Relaxed structures: CaRuNiGa2

In CaRuNiGa2, every Ru atom was replaced by Cu, Rh or Pt. Each began in the structure of CaRuNiGa2, and the atoms and the lattice relaxed within its symmetry.

CaRuNiGa2 (I-4m2), relaxed in PBEsol (our DFT code):
{"group": "I-4m2", "cell": {"a": 4.128, "c": 10.052}, "sites": [["Ca", "2a", 0, 0, 0], ["Ga", "4e", 0, 0, 0.3706], ["Ni", "2c", 0, 0.5, 0.25], ["Ru", "2d", 0, 0.5, 0.75]]}

CaRuNiGa2 (I-4m2), relaxed in AM05 (VASP):
{"group": "I-4m2", "cell": {"a": 4.131, "c": 10.051}, "sites": [["Ca", "2a", 0, 0, 0], ["Ga", "4e", 0, 0, 0.3703], ["Ni", "2c", 0, 0.5, 0.25], ["Ru", "2d", 0, 0.5, 0.75]]}

CaRuNiGa2 (I-4m2), relaxed in MS-PBEl (VASP):
{"group": "I-4m2", "cell": {"a": 4.18, "c": 10.068}, "sites": [["Ca", "2a", 0, 0, 0], ["Ga", "4e", 0, 0, 0.3669], ["Ni", "2c", 0, 0.5, 0.25], ["Ru", "2d", 0, 0.5, 0.75]]}

CaRuNiGa2 (I-4m2), relaxed in r2SCAN+rVV10 (our DFT code):
{"group": "I-4m2", "cell": {"a": 4.151, "c": 10.01}, "sites": [["Ca", "2a", 0, 0, 0], ["Ga", "4e", 0, 0, 0.3691], ["Ni", "2c", 0, 0.5, 0.25], ["Ru", "2d", 0, 0.5, 0.75]]}

CaRuNiGa2 (I-4m2), relaxed in HSE06 (our DFT code):
{"group": "I-4m2", "cell": {"a": 4.221, "c": 9.925}, "sites": [["Ca", "2a", 0, 0, 0], ["Ga", "4e", 0, 0, 0.3636], ["Ni", "2c", 0, 0.5, 0.25], ["Ru", "2d", 0, 0.5, 0.75]]}

CaRuNiGa2 (I-4m2), relaxed in HSEsol (our DFT code):
{"group": "I-4m2", "cell": {"a": 4.173, "c": 9.839}, "sites": [["Ca", "2a", 0, 0, 0], ["Ga", "4e", 0, 0, 0.3648], ["Ni", "2c", 0, 0.5, 0.25], ["Ru", "2d", 0, 0.5, 0.75]]}

CaCuNiGa2 (I-4m2), relaxed in PBEsol (our DFT code) (doubtful: two programs disagree under PBEsol):
{"group": "I-4m2", "cell": {"a": 4.134, "c": 9.851}, "sites": [["Ca", "2a", 0, 0, 0], ["Cu", "2d", 0, 0.5, 0.75], ["Ga", "4e", 0, 0, 0.3693], ["Ni", "2c", 0, 0.5, 0.25]]}

CaCuNiGa2 (I-4m2), relaxed in AM05 (VASP):
{"group": "I-4m2", "cell": {"a": 4.154, "c": 9.809}, "sites": [["Ca", "2a", 0, 0, 0], ["Cu", "2d", 0, 0.5, 0.75], ["Ga", "4e", 0, 0, 0.3686], ["Ni", "2c", 0, 0.5, 0.25]]}

CaCuNiGa2 (I-4m2), relaxed in r2SCAN+rVV10 (our DFT code):
{"group": "I-4m2", "cell": {"a": 4.137, "c": 9.892}, "sites": [["Ca", "2a", 0, 0, 0], ["Cu", "2d", 0, 0.5, 0.75], ["Ga", "4e", 0, 0, 0.3689], ["Ni", "2c", 0, 0.5, 0.25]]}

CaCuNiGa2 (I-4m2), relaxed in HSE06 (our DFT code):
{"group": "I-4m2", "cell": {"a": 4.281, "c": 9.641}, "sites": [["Ca", "2a", 0, 0, 0], ["Cu", "2d", 0, 0.5, 0.75], ["Ga", "4e", 0, 0, 0.3629], ["Ni", "2c", 0, 0.5, 0.25]]}

CaCuNiGa2 (I-4m2), relaxed in HSEsol (our DFT code):
{"group": "I-4m2", "cell": {"a": 4.225, "c": 9.547}, "sites": [["Ca", "2a", 0, 0, 0], ["Cu", "2d", 0, 0.5, 0.75], ["Ga", "4e", 0, 0, 0.3633], ["Ni", "2c", 0, 0.5, 0.25]]}

CaRhNiGa2 (I-4m2), relaxed in PBEsol (our DFT code):
{"group": "I-4m2", "cell": {"a": 4.035, "c": 10.42}, "sites": [["Ca", "2a", 0, 0, 0], ["Ga", "4e", 0, 0, 0.3753], ["Ni", "2c", 0, 0.5, 0.25], ["Rh", "2d", 0, 0.5, 0.75]]}

CaRhNiGa2 (I-4m2), relaxed in AM05 (VASP):
{"group": "I-4m2", "cell": {"a": 4.037, "c": 10.428}, "sites": [["Ca", "2a", 0, 0, 0], ["Ga", "4e", 0, 0, 0.3752], ["Ni", "2c", 0, 0.5, 0.25], ["Rh", "2d", 0, 0.5, 0.75]]}

CaRhNiGa2 (I-4m2), relaxed in r2SCAN+rVV10 (our DFT code):
{"group": "I-4m2", "cell": {"a": 4.059, "c": 10.371}, "sites": [["Ca", "2a", 0, 0, 0], ["Ga", "4e", 0, 0, 0.374], ["Ni", "2c", 0, 0.5, 0.25], ["Rh", "2d", 0, 0.5, 0.75]]}

CaRhNiGa2 (I-4m2), relaxed in HSE06 (our DFT code):
{"group": "I-4m2", "cell": {"a": 4.11, "c": 10.369}, "sites": [["Ca", "2a", 0, 0, 0], ["Ga", "4e", 0, 0, 0.3707], ["Ni", "2c", 0, 0.5, 0.25], ["Rh", "2d", 0, 0.5, 0.75]]}

CaRhNiGa2 (I-4m2), relaxed in HSEsol (our DFT code):
{"group": "I-4m2", "cell": {"a": 4.063, "c": 10.277}, "sites": [["Ca", "2a", 0, 0, 0], ["Ga", "4e", 0, 0, 0.3714], ["Ni", "2c", 0, 0.5, 0.25], ["Rh", "2d", 0, 0.5, 0.75]]}

CaPtNiGa2 (I-4m2), relaxed in PBEsol (our DFT code):
{"group": "I-4m2", "cell": {"a": 3.988, "c": 10.779}, "sites": [["Ca", "2a", 0, 0, 0], ["Ga", "4e", 0, 0, 0.381], ["Ni", "2c", 0, 0.5, 0.25], ["Pt", "2d", 0, 0.5, 0.75]]}

CaPtNiGa2 (I-4m2), relaxed in AM05 (VASP):
{"group": "I-4m2", "cell": {"a": 3.993, "c": 10.766}, "sites": [["Ca", "2a", 0, 0, 0], ["Ga", "4e", 0, 0, 0.3806], ["Ni", "2c", 0, 0.5, 0.25], ["Pt", "2d", 0, 0.5, 0.75]]}

CaPtNiGa2 (I-4m2), relaxed in MS-PBEl (VASP):
{"group": "I-4m2", "cell": {"a": 4.046, "c": 10.738}, "sites": [["Ca", "2a", 0, 0, 0], ["Ga", "4e", 0, 0, 0.3781], ["Ni", "2c", 0, 0.5, 0.25], ["Pt", "2d", 0, 0.5, 0.75]]}

CaPtNiGa2 (I-4m2), relaxed in r2SCAN+rVV10 (our DFT code):
{"group": "I-4m2", "cell": {"a": 4.009, "c": 10.736}, "sites": [["Ca", "2a", 0, 0, 0], ["Ga", "4e", 0, 0, 0.38], ["Ni", "2c", 0, 0.5, 0.25], ["Pt", "2d", 0, 0.5, 0.75]]}

CaPtNiGa2 (I-4m2), relaxed in HSE06 (our DFT code):
{"group": "I-4m2", "cell": {"a": 4.022, "c": 10.886}, "sites": [["Ca", "2a", 0, 0, 0], ["Ga", "4e", 0, 0, 0.3794], ["Ni", "2c", 0, 0.5, 0.25], ["Pt", "2d", 0, 0.5, 0.75]]}

CaPtNiGa2 (I-4m2), relaxed in HSEsol (our DFT code):
{"group": "I-4m2", "cell": {"a": 3.973, "c": 10.803}, "sites": [["Ca", "2a", 0, 0, 0], ["Ga", "4e", 0, 0, 0.3799], ["Ni", "2c", 0, 0.5, 0.25], ["Pt", "2d", 0, 0.5, 0.75]]}
